Relaxed structures: Li2SrGeS4

In strained Li2SrGeS4, one Ge atom in 4 was replaced by Ga, Sb or Bi. All runs used one cell of 32 atoms, in which the atoms and the lattice normal to the strained plane relaxed.

Li2SrGeS4 (I-42m), under +0.8% of biaxial strain in the (001) plane, relaxed in LDA (VASP):
{"group": "I-42m", "cell": {"a": 6.505, "c": 7.51}, "sites": [["Ge", "2b", 0, 0, 0.5], ["Li", "4d", 0, 0.5, 0.25], ["S", "8i", 0.1977, 0.1977, 0.6673], ["Sr", "2a", 0, 0, 0]]}

Sb substituting for Ge in Li2SrGeS4 (I-42m), under +0.8% of biaxial strain in the (001) plane, 1 in 4, relaxed in LDA (VASP):
{"group": "I-4m2", "cell": {"a": 9.199, "c": 15.244}, "sites": [["Ge", "2b", 0, 0, 0.5], ["Ge", "2c", 0, 0.5, 0.25], ["Ge", "2d", 0, 0.5, 0.75], ["Li", "16j", 0.2469, 0.2475, 0.3707], ["S", "8i", 0, 0.1978, 0.4173], ["S", "8i", 0, 0.2149, 0.9046], ["S", "8i", 0, 0.3006, 0.6683], ["S", "8i", 0, 0.3023, 0.1671], ["Sb", "2a", 0, 0, 0], ["Sr", "4e", 0, 0, 0.252], ["Sr", "4f", 0, 0.5, 0.5016]]}

Bi substituting for Ge in Li2SrGeS4 (I-42m), under +0.8% of biaxial strain in the (001) plane, 1 in 4, relaxed in LDA (VASP):
{"group": "I-4m2", "cell": {"a": 9.199, "c": 15.321}, "sites": [["Bi", "2a", 0, 0, 0], ["Ge", "2b", 0, 0, 0.5], ["Ge", "2c", 0, 0.5, 0.25], ["Ge", "2d", 0, 0.5, 0.75], ["Li", "16j", 0.2464, 0.2471, 0.37], ["S", "8i", 0, 0.1977, 0.4176], ["S", "8i", 0, 0.2204, 0.9011], ["S", "8i", 0, 0.3001, 0.6691], ["S", "8i", 0, 0.3024, 0.1673], ["Sr", "4e", 0, 0, 0.2521], ["Sr", "4f", 0, 0.5, 0.502]]}
